Relaxed structures: Zr2As

In Zr2As, a fraction x of the As atoms was replaced by P. Every composition used one cell of 12 atoms with 4 of these sites, and the atoms and the lattice relaxed.

Zr2As (P4/nmm), relaxed in r2SCAN+SOC:
{"group": "P4/nmm", "origin": 2, "cell": {"a": 3.918, "c": 7.74}, "sites": [["As", "2c", 0.25, 0.25, 0.2709], ["Zr", "2a", 0.25, 0.75, 0], ["Zr", "2c", 0.25, 0.25, 0.6332]]}

Zr8As3P (I4mm), relaxed in PBEsol:
{"group": "I4mm", "cell": {"a": 5.461, "c": 15.22}, "sites": [["As", "2a", 0, 0, 0.6138], ["As", "4b", 0, 0.5, 0.3857], ["P", "2a", 0, 0, 0.1153], ["Zr", "2a", 0, 0, 0.4328], ["Zr", "2a", 0, 0, 0.9357], ["Zr", "4b", 0, 0.5, 0.0684], ["Zr", "8c", 0.2489, 0.2489, 0.2485]]}

Zr4AsP (Imma), relaxed in PBEsol:
{"group": "Imma", "cell": {"a": 5.436, "b": 5.438, "c": 15.121}, "sites": [["As", "4e", 0, 0.25, 0.3861], ["P", "4e", 0, 0.25, 0.8847], ["Zr", "4e", 0, 0.25, 0.0658], ["Zr", "4e", 0, 0.25, 0.5685], ["Zr", "8g", 0.25, 0.002, 0.75]]}

Zr4AsP (Imma), relaxed in r2SCAN+SOC:
{"group": "Imma", "cell": {"a": 5.491, "b": 5.494, "c": 15.286}, "sites": [["As", "4e", 0, 0.25, 0.1141], ["P", "4e", 0, 0.25, 0.6155], ["Zr", "4e", 0, 0.25, 0.4347], ["Zr", "4e", 0, 0.25, 0.9321], ["Zr", "8g", 0.25, 0.002, 0.75]]}

Zr4AsP (Imma), relaxed in HSE06:
{"group": "Imma", "cell": {"a": 5.472, "b": 5.474, "c": 15.187}, "sites": [["As", "4e", 0, 0.25, 0.1144], ["P", "4e", 0, 0.25, 0.6158], ["Zr", "4e", 0, 0.25, 0.4348], ["Zr", "4e", 0, 0.25, 0.9321], ["Zr", "8g", 0.25, 0.0019, 0.75]]}

Zr8AsP3 (I4mm), relaxed in PBEsol:
{"group": "I4mm", "cell": {"a": 5.411, "c": 15.025}, "sites": [["As", "2a", 0, 0, 0.3861], ["P", "2a", 0, 0, 0.8848], ["P", "4b", 0, 0.5, 0.1148], ["Zr", "2a", 0, 0, 0.0672], ["Zr", "2a", 0, 0, 0.5696], ["Zr", "4b", 0, 0.5, 0.4342], ["Zr", "8c", 0.249, 0.249, 0.7486]]}

Zr2P (P4/nmm), relaxed in r2SCAN:
{"group": "P4/nmm", "origin": 2, "cell": {"a": 3.847, "c": 7.543}, "sites": [["P", "2c", 0.25, 0.25, 0.2705], ["Zr", "2a", 0.25, 0.75, 0], ["Zr", "2c", 0.25, 0.25, 0.6335]]}

Zr2P (P4/nmm), relaxed in PBEsol:
{"group": "P4/nmm", "origin": 2, "cell": {"a": 3.808, "c": 7.463}, "sites": [["P", "2c", 0.25, 0.25, 0.2704], ["Zr", "2a", 0.25, 0.75, 0], ["Zr", "2c", 0.25, 0.25, 0.6342]]}

Zr2P (P4/nmm), relaxed in r2SCAN+SOC:
{"group": "P4/nmm", "origin": 2, "cell": {"a": 3.847, "c": 7.546}, "sites": [["P", "2c", 0.25, 0.25, 0.2699], ["Zr", "2a", 0.25, 0.75, 0], ["Zr", "2c", 0.25, 0.25, 0.6333]]}

Zr2P (P4/nmm), relaxed in HSE06:
{"group": "P4/nmm", "origin": 2, "cell": {"a": 3.832, "c": 7.498}, "sites": [["P", "2c", 0.25, 0.25, 0.2694], ["Zr", "2a", 0.25, 0.75, 0], ["Zr", "2c", 0.25, 0.25, 0.6331]]}
